Relaxed structures: Ba2NF

In Ba2NF, every Ba atom was replaced by Mg, Ca or Sr. Each began in the structure of Ba2NF, and the atoms and the lattice relaxed within its symmetry.

Ba2NF (R-3m), relaxed in r2SCAN:
{"group": "R-3m", "cell": {"a": 3.994, "c": 19.918}, "sites": [["Ba", "6c", 0, 0, 0.2578], ["F", "3b", 0, 0, 0.5], ["N", "3a", 0, 0, 0]]}

Ba2NF (R-3m), relaxed in PBEsol:
{"group": "R-3m", "cell": {"a": 3.945, "c": 19.826}, "sites": [["Ba", "6c", 0, 0, 0.2579], ["F", "3b", 0, 0, 0.5], ["N", "3a", 0, 0, 0]]}

Mg2NF (R-3m), unstable to distortion according to a learned potential, relaxed in r2SCAN:
{"group": "R-3m", "cell": {"a": 3.156, "c": 15.282}, "sites": [["F", "3b", 0, 0, 0.5], ["Mg", "6c", 0, 0, 0.2668], ["N", "3a", 0, 0, 0]]}

Mg2NF (R-3m), unstable to distortion according to a learned potential, relaxed in PBEsol:
{"group": "R-3m", "cell": {"a": 3.164, "c": 15.318}, "sites": [["F", "3b", 0, 0, 0.5], ["Mg", "6c", 0, 0, 0.2667], ["N", "3a", 0, 0, 0]]}

Ca2NF (R-3m), relaxed in r2SCAN:
{"group": "R-3m", "cell": {"a": 3.519, "c": 17.106}, "sites": [["Ca", "6c", 0, 0, 0.2603], ["F", "3b", 0, 0, 0.5], ["N", "3a", 0, 0, 0]]}

Ca2NF (R-3m), relaxed in PBEsol:
{"group": "R-3m", "cell": {"a": 3.493, "c": 17.096}, "sites": [["Ca", "6c", 0, 0, 0.2604], ["F", "3b", 0, 0, 0.5], ["N", "3a", 0, 0, 0]]}

Sr2NF (R-3m), relaxed in r2SCAN:
{"group": "R-3m", "cell": {"a": 3.772, "c": 18.343}, "sites": [["F", "3b", 0, 0, 0.5], ["N", "3a", 0, 0, 0], ["Sr", "6c", 0, 0, 0.2588]]}

Sr2NF (R-3m), relaxed in PBEsol:
{"group": "R-3m", "cell": {"a": 3.736, "c": 18.311}, "sites": [["F", "3b", 0, 0, 0.5], ["N", "3a", 0, 0, 0], ["Sr", "6c", 0, 0, 0.2589]]}

Sr2NF (R-3m), held on the lattice of Ba2NF, relaxed in r2SCAN:
{"group": "R-3m", "cell": {"a": 3.994, "c": 19.918}, "sites": [["F", "3b", 0, 0, 0.5], ["N", "3a", 0, 0, 0], ["Sr", "6c", 0, 0, 0.2637]]}

Sr2NF (R-3m), held on the lattice of Ba2NF, relaxed in PBEsol:
{"group": "R-3m", "cell": {"a": 3.945, "c": 19.826}, "sites": [["F", "3b", 0, 0, 0.5], ["N", "3a", 0, 0, 0], ["Sr", "6c", 0, 0, 0.2637]]}
